Relaxed structures: Hf2Zr2C3N

One point defect at a time was put into Hf2Zr2C3N: N-on-C antisite (next to 3 Hf and 3 Zr); C vacancy (next to 6 Zr); C interstitial. The perfect cell has 32 atoms. Its lattice was held, and the atoms relaxed.

A neutral N-on-C antisite (next to 3 Hf and 3 Zr) in Hf2Zr2C3N (R-3m), 32-atom cell, relaxed in PBEsol (VASP):
{"group": "R3m", "cell": {"a": 6.53, "c": 31.949}, "sites": [["C", "3a", 0, 0, 0.0006], ["C", "3a", 0, 0, 0.2471], ["C", "9b", 0.0001, 0.5, 0.2471], ["C", "9b", 0.1667, 0.3334, 0.0862], ["C", "9b", 0.1671, 0.3341, 0.3336], ["Hf", "3a", 0, 0, 0.1247], ["Hf", "3a", 0, 0, 0.8755], ["Hf", "9b", 0.0016, 0.5008, 0.1246], ["Hf", "9b", 0.1667, 0.3334, 0.2089], ["N", "3a", 0, 0, 0.4992], ["N", "3a", 0, 0, 0.7538], ["N", "9b", 0.0018, 0.5009, 0.4996], ["Zr", "3a", 0, 0, 0.375], ["Zr", "3a", 0, 0, 0.6249], ["Zr", "9b", 0.0002, 0.5001, 0.6249], ["Zr", "9b", 0.167, 0.3339, 0.7082]]}

A neutral C vacancy (next to 6 Zr) in Hf2Zr2C3N (R-3m), 32-atom cell, relaxed in PBEsol (VASP):
{"group": "R-3m", "cell": {"a": 6.53, "c": 31.949}, "sites": [["C", "6c", 0, 0, 0.2484], ["C", "9e", 0, 0.5, 0], ["C", "18h", 0.0016, 0.5008, 0.7526], ["Hf", "6c", 0, 0, 0.1242], ["Hf", "18h", 0.0014, 0.5007, 0.1251], ["N", "3b", 0, 0, 0.5], ["N", "9d", 0, 0.5, 0.5], ["Zr", "6c", 0, 0, 0.3748], ["Zr", "18h", 0.0083, 0.5041, 0.3764]]}

A neutral C interstitial in Hf2Zr2C3N (R-3m), 32-atom cell, relaxed in PBEsol (VASP):
{"group": "C2/m", "cell": {"a": 11.31, "b": 6.53, "c": 11.297, "beta": 109.49}, "sites": [["C", "2d", 0, 0.5, 0.5], ["C", "4f", 0.25, 0.25, 0.5], ["C", "4i", 0.0323, 0, 0.4639], ["C", "4i", 0.2431, 0.5, 0.7649], ["C", "4i", 0.2481, 0, 0.7583], ["C", "8j", 0.0019, 0.2509, 0.2383], ["Hf", "4i", 0.1188, 0.5, 0.8759], ["Hf", "4i", 0.1206, 0, 0.8755], ["Hf", "8j", 0.1292, 0.2517, 0.1229], ["N", "2a", 0, 0, 0], ["N", "2b", 0, 0.5, 0], ["N", "4e", 0.25, 0.25, 0], ["Zr", "4i", 0.1283, 0.5, 0.3735], ["Zr", "4i", 0.1436, 0, 0.3588], ["Zr", "8j", 0.1211, 0.2506, 0.6284]]}
